Relaxed structures: Hf2ZrCN2

One point defect at a time was put into Hf2ZrCN2: Zr vacancy; Hf vacancy (next to 3 C and 3 N). The perfect cell has 24 atoms. Its lattice was held, and the atoms relaxed.

A neutral Zr vacancy in Hf2ZrCN2 (P3m1), 24-atom cell, relaxed in PBEsol (Quantum ESPRESSO):
{"group": "P3m1", "cell": {"a": 6.45, "c": 7.888}, "sites": [["C", "1c", "2/3", "1/3", 0.4962], ["C", "3d", 0.1711, 0.3422, 0.4914], ["Hf", "1b", "1/3", "2/3", 0.3306], ["Hf", "1c", "2/3", "1/3", 0.0066], ["Hf", "3d", 0.1633, 0.3266, 0.9903], ["Hf", "3d", 0.327, 0.1635, 0.3433], ["N", "1a", 0, 0, 0.1584], ["N", "1b", "1/3", "2/3", 0.841], ["N", "3d", 0.0034, 0.5017, 0.1594], ["N", "3d", 0.3464, 0.1732, 0.8541], ["Zr", "3d", 0.0017, 0.5009, 0.6622]]}

A neutral Hf vacancy (next to 3 C and 3 N) in Hf2ZrCN2 (P3m1), 24-atom cell, relaxed in PBEsol (Quantum ESPRESSO):
{"group": "P3m1", "cell": {"a": 6.45, "c": 7.888}, "sites": [["C", "1b", "1/3", "2/3", 0.495], ["C", "3d", 0.3433, 0.1716, 0.5024], ["Hf", "1b", "1/3", "2/3", 0.9939], ["Hf", "3d", 0.3262, 0.1631, 0.0101], ["Hf", "3d", 0.5004, 0.0008, 0.337], ["N", "1a", 0, 0, 0.8457], ["N", "1c", "2/3", "1/3", 0.1631], ["N", "3d", 0.174, 0.3479, 0.1495], ["N", "3d", 0.502, 0.004, 0.8442], ["Zr", "1c", "2/3", "1/3", 0.6682], ["Zr", "3d", 0.1636, 0.3271, 0.6564]]}
